Computed properties of Ba3SrPt4In8 (Cm)

Ba3SrPt4In8 was built from BaPtIn2 (Cmcm) by replacing 25% of the Ba by Sr in an ordered pattern.

Method
VASP relaxed the cell in PBEsol, with PBE PAW potentials (Sr_sv, In_d, Ba_sv_GW, Pt), a 520 eV cutoff, Gaussian smearing of 0.1 eV. A copy was also relaxed with the machine-learned potential SevenNet-l3i5.

Computing times, on virtual CPUs of a shared Intel Xeon server
Method | k-points | One run
PBEsol (VASP) | 5×5×5 | 3.3 min on 16 CPUs
r2SCAN (VASP) | 5×5×5 | 6.7 min on 12 CPUs
SevenNet-l3i5 | n/a | under 1 s on 1 CPU
One run is the wall time to compute the 16-atom cell from scratch, at fixed geometry with those k-points, plus any analysis of its bands, orbitals and charges, which differs between methods.

The density of states is a broadened average over interpolated bands, and can be 20% or more from the value at the Fermi level itself.

Structure
Monoclinic, Cm (No. 8), with a = 9.023 Å, b = 15.983 Å, c = 6.037 Å, β = 111.8°
In 4b (0.206, 0.4030, 0.319), 4b (0.201, 0.0960, 0.312), 4b (0.044, 0.1510, 0.686), 4b (0.048, 0.3479, 0.683)
Sr 2a (0.845, 0, 0.884)
Ba 2a (0.348, 0, 0.887), 4b (0.404, 0.2503, 0.114)
Pt 2a (0.488, 0, 0.447), 2a (0.983, 0, 0.439), 4b (0.264, 0.2482, 0.557)

Properties
Property | Method and value
Formation energy (eV/atom) | PBEsol gives −0.670, SevenNet-l3i5 gives −0.672
Volume per atom (Å³) | PBEsol gives 25.26, SevenNet-l3i5 gives 27.40
Bulk modulus (GPa) | SevenNet-l3i5 gives 35
Density of states within 0.4 eV of E_F (states/eV per atom) | PBEsol gives 0.44

It has no band gap in PBEsol.

Stability
At 0 K, SevenNet-l3i5 finds no imaginary vibration in a supercell of 64 atoms. Its PBEsol energy of mixing from BaPtIn2 and SrPtIn2 in the Cmcm structure is +4 meV/atom.